Computed properties of ZrPd3Si5 (Imm2)

ZrPd3Si5 was built from TaNi3Si5 (Imm2; itself made from NiSi2 by substitution) by replacing Ni by Pd, then replacing Ta by Zr.

How was it computed?
The geometry is from r2SCAN (VASP, 450 eV cutoff) under symmetry constraints. Values from PBEsol (VASP) and the machine-learned potential MACE-MPA-0 follow a separate relaxation.

Computing times, on virtual CPUs of a shared Intel Xeon server
Method | k-points | One run
r2SCAN (VASP) | 8×8×8 | 4.7 min on 2 CPUs
PBEsol (VASP) | 8×8×8 | 3.4 min on 1 CPU
LAK (VASP) | 8×8×8 | 6.4 min on 2 CPUs
mBEEF (VASP) | 8×8×8 | 1.9 min on 6 CPUs
MACE-MPA-0 | n/a | under 1 s on 1 CPU
One run is the wall time to compute the 9-atom cell from scratch, at fixed geometry with those k-points, plus any analysis of its bands, orbitals and charges, which differs between methods.

The density of states is a broadened average over interpolated bands, and can be 20% or more from the value at the Fermi level itself.

Where are the atoms?
The crystal is orthorhombic (Imm2). Its primitive cell in extended XYZ format, in Å:
9
Lattice="-4.1074 0 0 0 0 -5.9848 2.0537 -6.2403 -2.9924" pbc="T T T"
Si -2.054 -2.073 -4.548
Si -2.054 -2.116 -1.512
Si 0 0 -1.42
Si 0 -4.167 -7.54
Si 0 -4.125 -4.505
Pd 0 -2.177 -6.046
Pd -2.054 0 -2.82
Pd -2.054 -4.063 -3.054
Zr 0 0 -4.463

What does the calculation predict?
Property | Method and value
Formation energy (eV/atom) | r2SCAN gives −0.280, PBEsol gives −0.374, MACE-MPA-0 gives −0.336
Volume per atom (Å³) | r2SCAN gives 17.04, PBEsol gives 16.81, MACE-MPA-0 gives 17.27
Density of states at E_F (states/eV per atom) | r2SCAN gives 0.32, PBEsol gives 0.38

It has no band gap in r2SCAN.

What is known of its stability?
At 0 K, MACE-MPA-0 finds almost no stiffness against one strain.